Relaxed structures: AuGa2Se4

In AuGa2Se4, one Ga atom in 8 was replaced by Si, Fe or Ge. All runs used one cell of 28 atoms, in which the atoms and the lattice relaxed.

AuGa2Se4 (P-42m), relaxed in r2SCAN:
{"group": "P-42m", "cell": {"a": 5.334, "c": 6.162}, "sites": [["Au", "1a", 0, 0, 0], ["Ga", "2f", 0, 0.5, 0.5], ["Se", "4n", 0.2709, 0.2709, 0.255]]}

AuGa2Se4 (P-42m), relaxed in PBEsol:
{"group": "P-42m", "cell": {"a": 5.282, "c": 6.085}, "sites": [["Au", "1a", 0, 0, 0], ["Ga", "2f", 0, 0.5, 0.5], ["Se", "4n", 0.275, 0.275, 0.2489]]}

AuGa2Se4 (P-42m), relaxed in r2SCAN+rVV10:
{"group": "P-42m", "cell": {"a": 5.3, "c": 6.103}, "sites": [["Au", "1a", 0, 0, 0], ["Ga", "2f", 0, 0.5, 0.5], ["Se", "4n", 0.2733, 0.2733, 0.2522]]}

AuGa2Se4 (P-42m), relaxed in HSE06:
{"group": "P-42m", "cell": {"a": 5.324, "c": 6.211}, "sites": [["Au", "1a", 0, 0, 0], ["Ga", "2f", 0, 0.5, 0.5], ["Se", "4n", 0.2708, 0.2708, 0.2563]]}

AuGa2Se4 (P-42m), relaxed in HSE12s:
{"group": "P-42m", "cell": {"a": 5.318, "c": 6.21}, "sites": [["Au", "1a", 0, 0, 0], ["Ga", "2f", 0, 0.5, 0.5], ["Se", "4n", 0.2705, 0.2705, 0.2572]]}

Si substituting for Ga in AuGa2Se4 (P-42m), 1 in 8, relaxed in r2SCAN:
{"group": "I222", "cell": {"a": 10.669, "b": 10.677, "c": 12.29}, "sites": [["Au", "8k", 0.003, 0.2524, 0.2527], ["Ga", "2b", 0, 0.5, 0.5], ["Ga", "2c", 0, 0, 0.5], ["Ga", "2d", 0, 0.5, 0], ["Ga", "8k", 0.25, 0.25, 0.5031], ["Se", "8k", 0.1264, 0.1111, 0.8827], ["Se", "8k", 0.1355, 0.3864, 0.6236], ["Se", "8k", 0.1355, 0.387, 0.1232], ["Se", "8k", 0.1374, 0.1151, 0.3782], ["Si", "2a", 0, 0, 0]]}

Si substituting for Ga in AuGa2Se4 (P-42m), 1 in 8, relaxed in PBEsol:
{"group": "I222", "cell": {"a": 10.54, "b": 10.617, "c": 12.105}, "sites": [["Au", "8k", 0.2499, 0.0016, 0.2514], ["Ga", "2a", 0, 0, 0], ["Ga", "2c", 0, 0, 0.5], ["Ga", "2d", 0, 0.5, 0], ["Ga", "8k", 0.2494, 0.2504, 0.0035], ["Se", "8k", 0.1093, 0.3709, 0.3798], ["Se", "8k", 0.1107, 0.1373, 0.1268], ["Se", "8k", 0.1119, 0.1369, 0.627], ["Se", "8k", 0.1127, 0.3605, 0.8748], ["Si", "2b", 0, 0.5, 0.5]]}

Si substituting for Ga in AuGa2Se4 (P-42m), 1 in 8, relaxed in r2SCAN+rVV10:
{"group": "I222", "cell": {"a": 10.604, "b": 10.619, "c": 12.155}, "sites": [["Au", "8k", 0.0019, 0.2514, 0.2522], ["Ga", "2b", 0, 0.5, 0.5], ["Ga", "2c", 0, 0, 0.5], ["Ga", "2d", 0, 0.5, 0], ["Ga", "8k", 0.2498, 0.2496, 0.5033], ["Se", "8k", 0.1279, 0.1101, 0.8814], ["Se", "8k", 0.1366, 0.3882, 0.1249], ["Se", "8k", 0.1366, 0.3876, 0.6251], ["Se", "8k", 0.1385, 0.1139, 0.3766], ["Si", "2a", 0, 0, 0]]}

Si substituting for Ga in AuGa2Se4 (P-42m), 1 in 8, relaxed in HSE06:
{"group": "I222", "cell": {"a": 10.634, "b": 10.688, "c": 12.383}, "sites": [["Au", "8k", 0.0038, 0.2515, 0.2524], ["Ga", "2b", 0, 0.5, 0.5], ["Ga", "2c", 0, 0, 0.5], ["Ga", "2d", 0, 0.5, 0], ["Ga", "8k", 0.25, 0.25, 0.5033], ["Se", "8k", 0.1261, 0.1109, 0.8839], ["Se", "8k", 0.1347, 0.3858, 0.6231], ["Se", "8k", 0.1353, 0.387, 0.1226], ["Se", "8k", 0.1375, 0.115, 0.379], ["Si", "2a", 0, 0, 0]]}

Si substituting for Ga in AuGa2Se4 (P-42m), 1 in 8, relaxed in HSE12s:
{"group": "I222", "cell": {"a": 10.628, "b": 10.663, "c": 12.385}, "sites": [["Au", "8k", 0.0038, 0.2514, 0.2523], ["Ga", "2b", 0, 0.5, 0.5], ["Ga", "2c", 0, 0, 0.5], ["Ga", "2d", 0, 0.5, 0], ["Ga", "8k", 0.2499, 0.2499, 0.0034], ["Se", "8k", 0.126, 0.111, 0.8845], ["Se", "8k", 0.1345, 0.3856, 0.6226], ["Se", "8k", 0.1352, 0.3869, 0.1221], ["Se", "8k", 0.1373, 0.1153, 0.3796], ["Si", "2a", 0, 0, 0]]}

Fe substituting for Ga in AuGa2Se4 (P-42m), 1 in 8, relaxed in r2SCAN:
{"group": "I222", "cell": {"a": 10.663, "b": 10.728, "c": 12.139}, "sites": [["Au", "8k", 0.2428, 0.0045, 0.7518], ["Fe", "2b", 0, 0.5, 0.5], ["Ga", "2a", 0, 0, 0], ["Ga", "2c", 0, 0, 0.5], ["Ga", "2d", 0, 0.5, 0], ["Ga", "8k", 0.2489, 0.2526, 0.0022], ["Se", "8k", 0.1092, 0.1403, 0.6239], ["Se", "8k", 0.1131, 0.3822, 0.3891], ["Se", "8k", 0.1139, 0.1355, 0.124], ["Se", "8k", 0.1161, 0.365, 0.8764]]}

Fe substituting for Ga in AuGa2Se4 (P-42m), 1 in 8, relaxed in PBEsol:
{"group": "I222", "cell": {"a": 10.58, "b": 10.658, "c": 11.925}, "sites": [["Au", "8k", 0.2433, 0.0032, 0.7489], ["Fe", "2b", 0, 0.5, 0.5], ["Ga", "2a", 0, 0, 0], ["Ga", "2c", 0, 0, 0.5], ["Ga", "2d", 0, 0.5, 0], ["Ga", "8k", 0.2489, 0.2523, 0.0023], ["Se", "8k", 0.1064, 0.1431, 0.6273], ["Se", "8k", 0.1118, 0.1372, 0.1276], ["Se", "8k", 0.1125, 0.3829, 0.387], ["Se", "8k", 0.1131, 0.3624, 0.873]]}

Fe substituting for Ga in AuGa2Se4 (P-42m), 1 in 8, relaxed in r2SCAN+rVV10:
{"group": "I222", "cell": {"a": 10.589, "b": 10.682, "c": 11.997}, "sites": [["Au", "8k", 0.2433, 0.0052, 0.751], ["Fe", "2b", 0, 0.5, 0.5], ["Ga", "2a", 0, 0, 0], ["Ga", "2c", 0, 0, 0.5], ["Ga", "2d", 0, 0.5, 0], ["Ga", "8k", 0.249, 0.2525, 0.0021], ["Se", "8k", 0.1075, 0.1418, 0.6254], ["Se", "8k", 0.1119, 0.3809, 0.3876], ["Se", "8k", 0.113, 0.1366, 0.1255], ["Se", "8k", 0.1148, 0.3639, 0.8747]]}

Fe substituting for Ga in AuGa2Se4 (P-42m), 1 in 8, relaxed in HSE06:
{"group": "I222", "cell": {"a": 10.625, "b": 10.713, "c": 12.259}, "sites": [["Au", "8k", 0.2455, 0.0033, 0.7514], ["Fe", "2b", 0, 0.5, 0.5], ["Ga", "2a", 0, 0, 0], ["Ga", "2c", 0, 0, 0.5], ["Ga", "2d", 0, 0.5, 0], ["Ga", "8k", 0.2494, 0.2529, 0.0034], ["Se", "8k", 0.1092, 0.1395, 0.624], ["Se", "8k", 0.1115, 0.381, 0.3902], ["Se", "8k", 0.115, 0.1343, 0.1234], ["Se", "8k", 0.1163, 0.3642, 0.8779]]}

Fe substituting for Ga in AuGa2Se4 (P-42m), 1 in 8, relaxed in HSE12s:
{"group": "I222", "cell": {"a": 10.599, "b": 10.681, "c": 12.289}, "sites": [["Au", "8k", 0.2468, 0.0031, 0.7517], ["Fe", "2b", 0, 0.5, 0.5], ["Ga", "2a", 0, 0, 0], ["Ga", "2c", 0, 0, 0.5], ["Ga", "2d", 0, 0.5, 0], ["Ga", "8k", 0.2496, 0.252, 0.0028], ["Se", "8k", 0.1105, 0.3788, 0.3892], ["Se", "8k", 0.1109, 0.1381, 0.6233], ["Se", "8k", 0.1145, 0.1348, 0.1228], ["Se", "8k", 0.1161, 0.3643, 0.8782]]}

Ge substituting for Ga in AuGa2Se4 (P-42m), 1 in 8, relaxed in r2SCAN:
{"group": "I222", "cell": {"a": 10.672, "b": 10.74, "c": 12.285}, "sites": [["Au", "8k", 0.2477, 0.0017, 0.2521], ["Ga", "2a", 0, 0, 0], ["Ga", "2c", 0, 0, 0.5], ["Ga", "2d", 0, 0.5, 0], ["Ga", "8k", 0.2485, 0.2513, 0.0024], ["Ge", "2b", 0, 0.5, 0.5], ["Se", "8k", 0.1135, 0.1355, 0.1229], ["Se", "8k", 0.1141, 0.1354, 0.6228], ["Se", "8k", 0.1146, 0.3637, 0.8776], ["Se", "8k", 0.1148, 0.3683, 0.3788]]}

Ge substituting for Ga in AuGa2Se4 (P-42m), 1 in 8, relaxed in PBEsol:
{"group": "I222", "cell": {"a": 10.568, "b": 10.659, "c": 12.099}, "sites": [["Au", "8k", 0.2494, 0.0008, 0.2512], ["Ga", "2a", 0, 0, 0], ["Ga", "2c", 0, 0, 0.5], ["Ga", "2d", 0, 0.5, 0], ["Ga", "8k", 0.2482, 0.2515, 0.0026], ["Ge", "2b", 0, 0.5, 0.5], ["Se", "8k", 0.1113, 0.1374, 0.1265], ["Se", "8k", 0.1123, 0.1371, 0.6262], ["Se", "8k", 0.1123, 0.3616, 0.8742], ["Se", "8k", 0.1131, 0.3654, 0.3755]]}

Ge substituting for Ga in AuGa2Se4 (P-42m), 1 in 8, relaxed in r2SCAN+rVV10:
{"group": "I222", "cell": {"a": 10.607, "b": 10.679, "c": 12.153}, "sites": [["Au", "8k", 0.2483, 0.001, 0.2518], ["Ga", "2a", 0, 0, 0], ["Ga", "2c", 0, 0, 0.5], ["Ga", "2d", 0, 0.5, 0], ["Ga", "8k", 0.2483, 0.2514, 0.0025], ["Ge", "2b", 0, 0.5, 0.5], ["Se", "8k", 0.1123, 0.1366, 0.1245], ["Se", "8k", 0.1129, 0.1366, 0.6242], ["Se", "8k", 0.1134, 0.3626, 0.8761], ["Se", "8k", 0.1137, 0.3668, 0.3773]]}

Ge substituting for Ga in AuGa2Se4 (P-42m), 1 in 8, relaxed in HSE06:
{"group": "I222", "cell": {"a": 10.654, "b": 10.732, "c": 12.382}, "sites": [["Au", "8k", 0.248, 0.0025, 0.252], ["Ga", "2a", 0, 0, 0], ["Ga", "2c", 0, 0, 0.5], ["Ga", "2d", 0, 0.5, 0], ["Ga", "8k", 0.2485, 0.2513, 0.0026], ["Ge", "2b", 0, 0.5, 0.5], ["Se", "8k", 0.1133, 0.1355, 0.1223], ["Se", "8k", 0.1146, 0.3636, 0.8783], ["Se", "8k", 0.1147, 0.3687, 0.3801], ["Se", "8k", 0.1147, 0.1347, 0.6222]]}

Ge substituting for Ga in AuGa2Se4 (P-42m), 1 in 8, relaxed in HSE12s:
{"group": "I222", "cell": {"a": 10.649, "b": 10.708, "c": 12.385}, "sites": [["Au", "8k", 0.2479, 0.0028, 0.2521], ["Ga", "2a", 0, 0, 0], ["Ga", "2c", 0, 0, 0.5], ["Ga", "2d", 0, 0.5, 0], ["Ga", "8k", 0.2486, 0.2512, 0.0027], ["Ge", "2b", 0, 0.5, 0.5], ["Se", "8k", 0.1134, 0.1353, 0.1217], ["Se", "8k", 0.1148, 0.369, 0.3808], ["Se", "8k", 0.1148, 0.3638, 0.8789], ["Se", "8k", 0.1149, 0.1345, 0.6217]]}
